Rb3NaAg2Bi2 (Pm)

The starting structure is a calculated one from the Open Quantum Materials Database.

VASP relaxed the cell in PBEsol, with PBE PAW potentials (Na_pv, Rb_sv, Ag, Bi_d), a 520 eV cutoff, Gaussian smearing of 0.02 eV. That geometry also served for the hybrid HSE06 (VASP). A copy was also relaxed with the machine-learned potential PET-OMat-S and r2SCAN (GPAW).

Computing times, on virtual CPUs of a shared Intel Xeon server
Method | k-points | One run
PBEsol (VASP) | 4×4×4 | not given
r2SCAN (GPAW) | 4×4×4 | 6.1 min on 8 CPUs
HSE06 (VASP) | 2×2×2 | not given
DSH (VASP) | 2×2×2 | not given
PET-OMat-S | n/a | under 1 s on 1 CPU
One run is the wall time to compute the 8-atom cell from scratch, at fixed geometry with those k-points, plus any analysis of its bands, orbitals and charges, which differs between methods. One run of DSH (VASP) leaves out the run for its permittivity.

Spin-orbit coupling is left out of the properties listed below, though the crystal holds Bi.

Property | Method and value
Band gap (eV) | PBEsol gives 0.63, HSE06 gives 1.14, r2SCAN gives 0.97
Formation energy (eV/atom) | PBEsol gives −0.264, PET-OMat-S gives −0.277
Volume per atom (Å³) | PBEsol gives 35.63, PET-OMat-S gives 38.67, r2SCAN gives 36.96
Bulk modulus (GPa) | PBEsol gives 16, PET-OMat-S gives 12, r2SCAN gives 16
Harmonic-mean electron mass (m_e) | PBEsol gives 0.161
Harmonic-mean hole mass (m_e) | PBEsol gives 1.46

In PBEsol the gap is indirect; the valence edge is mainly Bi p. rMS-RPBEl in the program VASP has no result, as its relaxation didn't settle in 14 steps.

At 0 K, PBEsol finds no imaginary vibration at the zone centre, though PET-OMat-S finds a vibration that is very soft or unstable.

The crystal is monoclinic (Pm). Its primitive cell in extended XYZ format, in Å:
8
Lattice="6.5778 0 -0.0985 0 6.2534 0 -1.6169 0 6.9546" pbc="T T T"
Na 1.35 3.127 2.359
Rb -1.539 0 6.946
Rb 3.647 0 2.191
Rb 4.985 3.127 4.45
Ag 1.733 1.522 5.578
Ag 1.733 4.732 5.578
Bi 0.401 0 3.697
Bi 4.396 3.127 0.601